Relaxed structures: In6WO12

A uniaxial stress strained In6WO12 along [11-20]. Positive strain is tensile. The atoms and the rest of the lattice relaxed, so that the only stress is the imposed one.

In6WO12 (R-3), -1% uniaxial strain along [11-20], relaxed in r2SCAN (VASP):
{"group": "P-1", "cell": {"a": 6.232, "b": 6.238, "c": 6.296, "alpha": 99.17, "beta": 99.21, "gamma": 98.42}, "sites": [["In", "2i", 0.1387, 0.322, 0.6054], ["In", "2i", 0.3207, 0.605, 0.1389], ["In", "2i", 0.3956, 0.8591, 0.6762], ["O", "2i", 0.0428, 0.8989, 0.7051], ["O", "2i", 0.0982, 0.2967, 0.9589], ["O", "2i", 0.1773, 0.5923, 0.4138], ["O", "2i", 0.2972, 0.9604, 0.1027], ["O", "2i", 0.4047, 0.5856, 0.8249], ["O", "2i", 0.4145, 0.176, 0.5939], ["W", "1a", 0, 0, 0]]}

In6WO12 (R-3), -1% uniaxial strain along [11-20], relaxed in PBEsol (Quantum ESPRESSO):
{"group": "P-1", "cell": {"a": 6.208, "b": 6.214, "c": 6.272, "alpha": 99.17, "beta": 99.2, "gamma": 98.43}, "sites": [["In", "2i", 0.1387, 0.3224, 0.6062], ["In", "2i", 0.3211, 0.6057, 0.1389], ["In", "2i", 0.3948, 0.8592, 0.676], ["O", "2i", 0.0428, 0.8979, 0.7043], ["O", "2i", 0.0993, 0.2975, 0.9588], ["O", "2i", 0.1774, 0.5924, 0.4139], ["O", "2i", 0.2981, 0.9603, 0.1036], ["O", "2i", 0.4047, 0.5855, 0.8248], ["O", "2i", 0.4146, 0.1761, 0.5938], ["W", "1a", 0, 0, 0]]}

In6WO12 (R-3), +1% uniaxial strain along [11-20], relaxed in r2SCAN (VASP):
{"group": "P-1", "cell": {"a": 6.235, "b": 6.295, "c": 6.299, "alpha": 99.77, "beta": 98.98, "gamma": 99.05}, "sites": [["In", "2i", 0.1403, 0.6048, 0.3243], ["In", "2i", 0.3213, 0.1384, 0.6053], ["In", "2i", 0.3956, 0.6768, 0.8594], ["O", "2i", 0.0416, 0.7053, 0.8948], ["O", "2i", 0.1003, 0.9571, 0.2944], ["O", "2i", 0.1767, 0.4131, 0.5925], ["O", "2i", 0.2966, 0.1025, 0.9606], ["O", "2i", 0.4059, 0.8244, 0.587], ["O", "2i", 0.4137, 0.5955, 0.1746], ["W", "1a", 0, 0, 0]]}

In6WO12 (R-3), +1% uniaxial strain along [11-20], relaxed in PBEsol (Quantum ESPRESSO):
{"group": "P-1", "cell": {"a": 6.211, "b": 6.271, "c": 6.275, "alpha": 99.78, "beta": 99.0, "gamma": 99.06}, "sites": [["In", "2i", 0.1403, 0.6057, 0.3246], ["In", "2i", 0.3217, 0.1384, 0.606], ["In", "2i", 0.3948, 0.6764, 0.8594], ["O", "2i", 0.0417, 0.7045, 0.8939], ["O", "2i", 0.1015, 0.957, 0.2951], ["O", "2i", 0.1768, 0.4131, 0.5925], ["O", "2i", 0.2974, 0.1035, 0.9604], ["O", "2i", 0.4059, 0.8243, 0.587], ["O", "2i", 0.4137, 0.5954, 0.1747], ["W", "1a", 0, 0, 0]]}

In6WO12 (R-3), +2% uniaxial strain along [11-20], relaxed in r2SCAN (VASP):
{"group": "P-1", "cell": {"a": 6.203, "b": 6.327, "c": 6.332, "alpha": 100.43, "beta": 98.84, "gamma": 99.02}, "sites": [["In", "2i", 0.141, 0.6048, 0.3258], ["In", "2i", 0.3197, 0.1372, 0.6055], ["In", "2i", 0.396, 0.676, 0.8583], ["O", "2i", 0.0419, 0.7063, 0.8918], ["O", "2i", 0.0981, 0.9555, 0.2933], ["O", "2i", 0.1776, 0.4125, 0.5911], ["O", "2i", 0.2976, 0.1031, 0.963], ["O", "2i", 0.4056, 0.8248, 0.5876], ["O", "2i", 0.4138, 0.5971, 0.1734], ["W", "1a", 0, 0, 0]]}

In6WO12 (R-3), +2% uniaxial strain along [11-20], relaxed in PBEsol (Quantum ESPRESSO):
{"group": "P-1", "cell": {"a": 6.18, "b": 6.303, "c": 6.307, "alpha": 100.44, "beta": 98.86, "gamma": 99.02}, "sites": [["In", "2i", 0.1409, 0.6057, 0.326], ["In", "2i", 0.3202, 0.1373, 0.6062], ["In", "2i", 0.3952, 0.6757, 0.8583], ["O", "2i", 0.042, 0.7055, 0.8909], ["O", "2i", 0.0996, 0.9555, 0.2939], ["O", "2i", 0.1777, 0.4125, 0.5911], ["O", "2i", 0.2984, 0.104, 0.9625], ["O", "2i", 0.4055, 0.8247, 0.5876], ["O", "2i", 0.4138, 0.5969, 0.1735], ["W", "1a", 0, 0, 0]]}

In6WO12 (R-3), +2% uniaxial strain along [11-20], other dimensions held, relaxed in r2SCAN (VASP):
{"group": "P-1", "cell": {"a": 6.266, "b": 6.339, "c": 6.339, "alpha": 100.22, "beta": 99.0, "gamma": 99.0}, "sites": [["In", "2i", 0.1405, 0.6044, 0.3255], ["In", "2i", 0.3217, 0.1383, 0.6047], ["In", "2i", 0.3964, 0.6764, 0.8593], ["O", "2i", 0.0424, 0.7072, 0.8914], ["O", "2i", 0.1021, 0.9561, 0.2924], ["O", "2i", 0.177, 0.4125, 0.593], ["O", "2i", 0.2949, 0.1048, 0.9607], ["O", "2i", 0.405, 0.8245, 0.5878], ["O", "2i", 0.413, 0.5966, 0.1741], ["W", "1a", 0, 0, 0]]}

In6WO12 (R-3), +2% uniaxial strain along [11-20], other dimensions held, relaxed in PBEsol (Quantum ESPRESSO):
{"group": "P-1", "cell": {"a": 6.242, "b": 6.315, "c": 6.315, "alpha": 100.23, "beta": 99.0, "gamma": 99.0}, "sites": [["In", "2i", 0.1404, 0.6052, 0.3257], ["In", "2i", 0.3222, 0.1384, 0.6054], ["In", "2i", 0.3957, 0.676, 0.8592], ["O", "2i", 0.0426, 0.7065, 0.8904], ["O", "2i", 0.1034, 0.956, 0.293], ["O", "2i", 0.1771, 0.4125, 0.593], ["O", "2i", 0.2956, 0.1059, 0.9604], ["O", "2i", 0.4049, 0.8244, 0.5877], ["O", "2i", 0.413, 0.5966, 0.1742], ["W", "1a", 0, 0, 0]]}
